Crystal record: Co4Ga3Sn (P4/mmm)

This crystal was modelled from Co4Ga3Ge (P4/mmm) by replacing Ge by Sn.

PBEsol: plane-wave DFT (VASP), gave the structure
PET-OMat-S: machine-learned potential, relaxed for itself
r2SCAN: meta-GGA DFT (VASP), relaxed for itself

Computing times, on virtual CPUs of a shared Intel Xeon server
Method | k-points | One run
PBEsol (VASP) | 14×14×4 | not given
r2SCAN (VASP) | 14×14×4 | not given
PET-OMat-S | n/a | under 1 s on 1 CPU
PBEsol+DMFT (w2dynamics) | 16×16×4 | 11 min on 8 CPUs
One run is the wall time to compute the 8-atom cell from scratch, at fixed geometry with those k-points, plus any analysis of its bands, orbitals and charges, which differs between methods. DMFT's k-points and times are for primitive cells, which can have fewer atoms, and one run covers its bands and all the iterations of its loop.

The properties listed below are for a state with no moment on Co. The density of states is a broadened average over interpolated bands, and can be 20% or more from the value at the Fermi level itself.

The crystal is tetragonal (P4/mmm). Its primitive cell in POSCAR format:
Co4Ga3Sn
1.0
2.8604 0 0
0 2.8604 0
0 0 12.0277
Co Ga Sn
4 3 1
Direct
0 0 0.1171
0 0 0.8829
0 0 0.3537
0 0 0.6463
0.5 0.5 0
0.5 0.5 0.2364
0.5 0.5 0.7636
0.5 0.5 0.5

Property | Method and value
Formation energy (eV/atom) | PBEsol gives −0.214, PET-OMat-S gives −0.144, r2SCAN gives −0.042
Volume per atom (Å³) | PBEsol gives 12.30, PET-OMat-S gives 12.88, r2SCAN gives 12.34
Bulk modulus (GPa) | PET-OMat-S gives 153
Density of states at E_F (states/eV per atom) | PBEsol gives 0.66, r2SCAN gives 0.53

It has no band gap in PBEsol, and the states at the Fermi level are mainly Co d. Dynamical mean-field theory (PBEsol+DMFT in w2dynamics; U = 7.3 eV and J = 0.88 eV on Co d) describes the paramagnet at 600 K. Such results depend on U and J. The paramagnet is a Fermi liquid. It has a mass enhancement of 1.5 and no large unscreened d moment.

At 0 K, PET-OMat-S finds no imaginary vibration in a supercell of 32 atoms.